Relaxed structures: ScTaBi2Cl2

In ScTaBi2Cl2, every Bi atom was replaced by P or Sb. Each began in the structure of ScTaBi2Cl2, and the atoms and the lattice relaxed within its symmetry.

ScTaSb2Cl2 (P2/m), held on the lattice of ScTaBi2Cl2, relaxed in PBE+D3(BJ):
{"group": "P2/m", "cell": {"a": 6.453, "b": 3.207, "c": 6.989, "beta": 90.75}, "sites": [["Cl", "2m", 0.3127, 0, 0.7806], ["Sb", "2n", 0.2042, 0.5, 0.3002], ["Sc", "1a", 0, 0, 0], ["Ta", "1e", 0.5, 0.5, 0]]}
